Relaxed structures: AuCdSn2

In AuCdSn2, one Cd atom in 9 was replaced by Mg, In or Pb. All runs used one cell of 36 atoms, in which the atoms and the lattice relaxed.

Mg substituting for Cd in AuCdSn2 (P-3m1), 1 in 9, relaxed in PBEsol (VASP):
{"group": "R-3m", "cell": {"a": 13.465, "c": 16.761}, "sites": [["Au", "3a", 0, 0, 0], ["Au", "6c", 0, 0, 0.3376], ["Au", "18f", 0, 0.3332, 0], ["Cd", "6c", 0, 0, 0.168], ["Cd", "18g", 0, 0.3328, 0.5], ["Mg", "3b", 0, 0, 0.5], ["Sn", "18h", 0.1105, 0.5552, 0.2639], ["Sn", "18h", 0.1105, 0.2211, 0.264], ["Sn", "18h", 0.1111, 0.2222, 0.9299]]}

In substituting for Cd in AuCdSn2 (P-3m1), 1 in 9, relaxed in PBEsol (VASP):
{"group": "R-3m", "cell": {"a": 13.451, "c": 16.943}, "sites": [["Au", "3a", 0, 0, 0], ["Au", "6c", 0, 0, 0.3311], ["Au", "18f", 0, 0.3338, 0], ["Cd", "6c", 0, 0, 0.1655], ["Cd", "18g", 0, 0.334, 0.5], ["In", "3b", 0, 0, 0.5], ["Sn", "18h", 0.1095, 0.5548, 0.2652], ["Sn", "18h", 0.1108, 0.5554, 0.5974], ["Sn", "18h", 0.1111, 0.5555, 0.9302]]}

Pb substituting for Cd in AuCdSn2 (P-3m1), 1 in 9, relaxed in PBEsol (VASP):
{"group": "R-3m", "cell": {"a": 13.428, "c": 17.165}, "sites": [["Au", "3a", 0, 0, 0], ["Au", "6c", 0, 0, 0.3218], ["Au", "18f", 0, 0.3343, 0], ["Cd", "6c", 0, 0, 0.1614], ["Cd", "18g", 0, 0.3292, 0.5], ["Pb", "3b", 0, 0, 0.5], ["Sn", "18h", 0.1084, 0.5542, 0.9269], ["Sn", "18h", 0.1093, 0.5546, 0.5977], ["Sn", "18h", 0.1108, 0.2216, 0.6056]]}
